Relaxed structures: ScIn3S6

In ScIn3S6, one Sc atom in 4 was replaced by Y or Sn. All runs used one cell of 40 atoms, in which the atoms and the lattice relaxed.

ScIn3S6 (P21/m), relaxed in r2SCAN:
{"group": "P2_1/m", "cell": {"a": 10.662, "b": 3.8, "c": 11.122, "beta": 111.32}, "sites": [["In", "2e", 0.0158, 0.25, 0.2971], ["In", "2e", 0.3345, 0.75, 0.4308], ["In", "2e", 0.4093, 0.25, 0.834], ["S", "2e", 0.039, 0.25, 0.9069], ["S", "2e", 0.1068, 0.75, 0.4538], ["S", "2e", 0.2323, 0.25, 0.2449], ["S", "2e", 0.2391, 0.75, 0.8049], ["S", "2e", 0.4037, 0.25, 0.0709], ["S", "2e", 0.4353, 0.25, 0.6027], ["Sc", "2e", 0.1909, 0.75, 0.0443]]}

ScIn3S6 (P21/m), relaxed in r2SCAN+rVV10:
{"group": "P2_1/m", "cell": {"a": 10.637, "b": 3.781, "c": 11.046, "beta": 111.3}, "sites": [["In", "2e", 0.0155, 0.25, 0.298], ["In", "2e", 0.3341, 0.75, 0.4307], ["In", "2e", 0.4094, 0.25, 0.8333], ["S", "2e", 0.0384, 0.25, 0.9059], ["S", "2e", 0.1077, 0.75, 0.4564], ["S", "2e", 0.2324, 0.25, 0.2449], ["S", "2e", 0.2392, 0.75, 0.8041], ["S", "2e", 0.4029, 0.25, 0.0707], ["S", "2e", 0.4358, 0.25, 0.6033], ["Sc", "2e", 0.1919, 0.75, 0.0443]]}

Y substituting for Sc in ScIn3S6 (P21/m), 1 in 4, relaxed in r2SCAN:
40
Lattice="0 -7.6312 0 10.7092 0 -0.0341 -4.0619 3.8156 10.3928" pbc="T T T"
Sc 1.839 -0.954 0.446
Y 1.948 -4.769 0.509
S 4.073 -6.708 0.735
S 4.073 -2.831 0.735
S 9.861 -4.769 0.925
S 9.898 -0.954 0.93
In 5.683 -4.769 1.704
In 5.678 -0.954 1.729
S 7.358 -6.679 2.012
S 7.358 -2.86 2.012
S 1.485 -2.82 2.572
S 1.485 0.912 2.572
In -1.043 -2.857 3.092
In -1.043 0.949 3.092
S 4.421 -4.769 4.097
S 4.424 -0.954 4.118
In 1.827 -4.769 4.499
In 1.813 -0.954 4.5
S -0.695 -4.769 4.7
S -0.721 -0.954 4.713
S 7.346 -2.871 5.651
S 7.346 0.963 5.651
In 4.821 -2.862 5.879
In 4.821 0.954 5.879
S 2.219 -2.861 6.253
S 2.219 0.953 6.253
In 7.657 -4.769 7.299
In 7.685 -0.954 7.257
S 5.161 -0.954 7.816
S 5.112 2.862 7.781
S -0.68 -0.954 8.3
S -0.691 2.862 8.34
In 0.999 -2.873 8.653
In 0.999 0.965 8.653
S -3.288 -2.918 9.382
S -3.288 1.01 9.382
S 2.6 -0.954 9.625
S 2.623 2.862 9.648
Sc 4.781 -2.868 9.89
Sc 4.781 0.96 9.89

Y substituting for Sc in ScIn3S6 (P21/m), 1 in 4, relaxed in PBEsol:
40
Lattice="0 -7.5708 0 10.6189 0 0.0157 -3.9797 3.7854 10.2632" pbc="T T T"
Sc 1.858 -0.946 0.442
Y 1.936 -4.732 0.499
S 4.019 -6.663 0.733
S 4.019 -2.801 0.733
S 9.798 -4.732 0.97
S 9.845 -0.946 0.966
In 5.62 -4.732 1.72
In 5.625 -0.946 1.75
S 7.32 -6.625 1.977
S 7.32 -2.838 1.977
S 1.487 -2.792 2.524
S 1.487 0.9 2.524
In -1.027 -2.832 3.057
In -1.027 0.94 3.057
S 4.409 -4.732 4.075
S 4.405 -0.946 4.098
In 1.83 -4.732 4.425
In 1.81 -0.946 4.453
S -0.68 -4.732 4.682
S -0.709 -0.946 4.698
S 7.323 -2.839 5.589
S 7.323 0.946 5.589
In 4.813 -2.838 5.86
In 4.813 0.945 5.86
S 2.229 -2.845 6.194
S 2.229 0.952 6.194
In 7.637 -4.732 7.238
In 7.656 -0.946 7.232
S 5.144 -0.946 7.789
S 5.11 2.839 7.753
S -0.633 -0.946 8.234
S -0.667 2.839 8.294
In 1.049 -2.852 8.558
In 1.049 0.959 8.558
S -3.239 -2.892 9.265
S -3.239 0.999 9.265
S 2.647 -0.946 9.55
S 2.671 2.839 9.568
Sc 4.763 -2.845 9.816
Sc 4.763 0.953 9.816

Y substituting for Sc in ScIn3S6 (P21/m), 1 in 4, relaxed in r2SCAN+rVV10:
40
Lattice="0 -7.5928 0 10.6802 0 -0.0189 -4.0364 3.7964 10.3145" pbc="T T T"
Sc 1.853 -0.949 0.444
Y 1.948 -4.746 0.504
S 4.057 -6.679 0.733
S 4.057 -2.812 0.733
S 9.839 -4.745 0.945
S 9.879 -0.949 0.947
In 5.663 -4.745 1.708
In 5.663 -0.949 1.734
S 7.34 -6.645 2.011
S 7.34 -2.846 2.011
S 1.487 -2.805 2.557
S 1.487 0.907 2.557
In -1.041 -2.843 3.077
In -1.041 0.944 3.077
S 4.414 -4.746 4.066
S 4.414 -0.949 4.089
In 1.825 -4.746 4.462
In 1.81 -0.949 4.476
S -0.689 -4.745 4.692
S -0.715 -0.949 4.705
S 7.335 -2.852 5.595
S 7.335 0.954 5.595
In 4.819 -2.847 5.846
In 4.819 0.949 5.846
S 2.224 -2.85 6.219
S 2.224 0.951 6.219
In 7.655 -4.745 7.241
In 7.679 -0.949 7.215
S 5.11 2.847 7.734
S 5.152 -0.949 7.77
S -0.661 -0.949 8.235
S -0.679 2.847 8.278
In 1.013 -2.859 8.588
In 1.013 0.96 8.588
S -3.27 -2.901 9.302
S -3.27 1.003 9.302
S 2.613 -0.949 9.567
S 2.637 2.847 9.585
Sc 4.768 -2.853 9.829
Sc 4.768 0.955 9.829

Sn substituting for Sc in ScIn3S6 (P21/m), 1 in 4, relaxed in r2SCAN (doubtful: the result may have an error that comes from the set-up or the analysis):
40
Lattice="0 -7.6289 0 10.6769 0 -0.1131 -4.1265 3.8144 10.529" pbc="T T T"
Sc 1.873 -0.954 0.461
S 4.059 -6.735 0.719
Sn 1.545 -4.768 0.681
S 4.059 -2.801 0.719
S 9.873 -0.954 0.817
S 9.687 -4.768 0.896
In 5.654 -0.954 1.643
In 5.594 -4.768 1.667
S 7.311 -6.679 1.97
S 7.311 -2.858 1.97
S 1.467 -2.796 2.611
S 1.467 0.888 2.611
In -1.069 -2.841 3.122
In -1.069 0.933 3.122
S 4.404 -4.768 4.108
S 4.368 -0.954 4.128
In 1.821 -4.768 4.541
In 1.771 -0.954 4.646
S -0.716 -4.768 4.721
S -0.774 -0.954 4.726
S 7.295 -2.806 5.692
S 7.295 0.899 5.692
In 4.773 -2.841 5.875
In 4.773 0.934 5.875
S 2.205 -2.89 6.316
S 2.205 0.983 6.316
In 7.655 -4.768 7.187
In 7.621 -0.954 7.429
S 5.072 -0.954 7.884
S 5.164 2.861 7.858
S -0.556 -0.954 8.005
S -0.781 2.861 8.459
In 0.892 -2.844 8.79
In 0.892 0.937 8.79
S -3.297 -2.856 9.551
S -3.297 0.949 9.551
S 2.582 2.861 9.649
S 2.518 -0.954 9.728
Sc 4.679 -2.9 9.895
Sc 4.679 0.993 9.895

Sn substituting for Sc in ScIn3S6 (P21/m), 1 in 4, relaxed in PBEsol:
40
Lattice="0 -7.5861 0 10.6029 0 -0.0033 -3.9922 3.793 10.2768" pbc="T T T"
Sn 1.733 -4.741 0.451
Sc 1.879 -0.948 0.478
S 4.027 -6.705 0.758
S 4.027 -2.777 0.758
S 9.715 -4.741 0.968
S 9.83 -0.948 0.95
In 5.562 -4.741 1.697
In 5.638 -0.948 1.711
S 7.317 -6.625 1.951
S 7.317 -2.857 1.951
S 1.494 -2.767 2.557
S 1.494 0.871 2.557
In -1.024 -2.822 3.075
In -1.024 0.926 3.075
S 4.409 -4.741 4.081
S 4.399 -0.948 4.102
In 1.839 -4.741 4.394
In 1.791 -0.948 4.497
S -0.676 -4.741 4.68
S -0.745 -0.948 4.73
S 7.291 -2.835 5.561
S 7.291 0.938 5.561
In 4.781 -2.832 5.852
In 4.781 0.935 5.852
S 2.213 -2.869 6.21
S 2.213 0.973 6.21
In 7.678 -4.741 7.146
In 7.634 -0.948 7.204
S 5.131 -0.948 7.793
S 5.177 2.845 7.786
S -0.626 -0.948 8.16
S -0.688 2.845 8.326
In 1.016 -2.848 8.583
In 1.016 0.952 8.583
S -3.232 -2.902 9.281
S -3.232 1.006 9.281
S 2.613 -0.948 9.545
S 2.691 2.845 9.517
Sc 4.731 -2.874 9.799
Sc 4.731 0.978 9.799

Sn substituting for Sc in ScIn3S6 (P21/m), 1 in 4, relaxed in r2SCAN+rVV10:
40
Lattice="0 -7.5978 0 10.6498 0 -0.0756 -4.0804 3.7989 10.4041" pbc="T T T"
Sc 1.883 -0.95 0.462
Sn 1.598 -4.749 0.62
S 4.046 -6.709 0.725
S 4.046 -2.788 0.725
S 9.696 -4.749 0.933
S 9.856 -0.95 0.869
In 5.578 -4.749 1.672
In 5.639 -0.95 1.668
S 7.303 -6.648 1.972
S 7.303 -2.85 1.972
S 1.477 -2.784 2.594
S 1.477 0.885 2.594
In -1.061 -2.828 3.104
In -1.061 0.928 3.104
S 4.402 -4.749 4.075
S 4.374 -0.95 4.096
In 1.823 -4.749 4.479
In 1.777 -0.95 4.587
S -0.703 -4.749 4.706
S -0.758 -0.95 4.721
S 7.293 -2.803 5.607
S 7.293 0.903 5.607
In 4.779 -2.834 5.842
In 4.779 0.935 5.842
S 2.211 -2.878 6.266
S 2.211 0.979 6.266
In 7.674 -4.749 7.122
In 7.628 -0.95 7.324
S 5.086 -0.95 7.812
S 5.175 2.849 7.788
S -0.571 -0.95 8.016
S -0.745 2.849 8.361
In 0.937 -2.84 8.674
In 0.937 0.941 8.674
S -3.27 -2.858 9.417
S -3.27 0.959 9.417
S 2.552 -0.95 9.63
S 2.617 2.849 9.565
Sc 4.687 -2.883 9.83
Sc 4.687 0.984 9.83
